Relaxed structures: W4SeTe7

The amount of Sb in W4SeTe7 was varied, by putting it in place of one Te atom (site 4 of 7) in cells of 24 and 12 atoms. In each cell the atoms and the lattice relaxed.

Sb substituting for Te (site 4 of 7) in W4SeTe7 (Cm), 7.14% Sb, relaxed in rVV10:
24
Lattice="-1.2387 3.5666 6.0233 1.2389 3.5667 -6.0234 -14.4941 -1.7839 0.097" pbc="T T T"
W -2.731 3.568 -4.687
Te -12.046 1.783 -3.606
Se -4.727 3.567 -3.051
Sb -8.219 1.783 -2.821
Te -1.284 3.566 -2.335
W -3.332 1.783 -1.773
W -3.331 5.35 -1.773
W -10.55 1.78 -1.33
Te -12.533 0.002 -0.55
Te -12.53 3.564 -0.551
Te -5.544 1.783 -0.089
Te -5.543 5.35 -0.084
Te -9.042 0.001 0.178
Te -9.045 3.565 0.176
Te -1.975 1.783 0.641
Te -1.976 5.35 0.642
W -3.97 3.566 1.336
W -11.231 0 1.924
W -11.231 3.565 1.926
Te -13.284 1.783 2.429
Se -5.966 3.566 2.972
Te -9.525 1.783 3.184
Te -2.523 3.567 3.688
W -11.79 1.786 4.718

Sb substituting for Te (site 4 of 7) in W4SeTe7 (Cm), 14.3% Sb, relaxed in rVV10:
12
Lattice="0 3.5475 0 -1.2336 0 6.0099 14.5168 -1.7738 -0.078" pbc="T T T"
Te 5.46 1.774 0.078
Te 12.533 0 0.561
W 10.533 1.774 1.253
W 3.265 1.774 1.827
Te 1.207 0 2.319
Se 8.537 1.774 2.883
Sb 5.073 0 3.112
Te 11.987 1.774 3.602
W 9.933 0 4.163
W 2.721 0 4.581
Te 0.732 1.774 5.372
Te 7.719 0 5.841
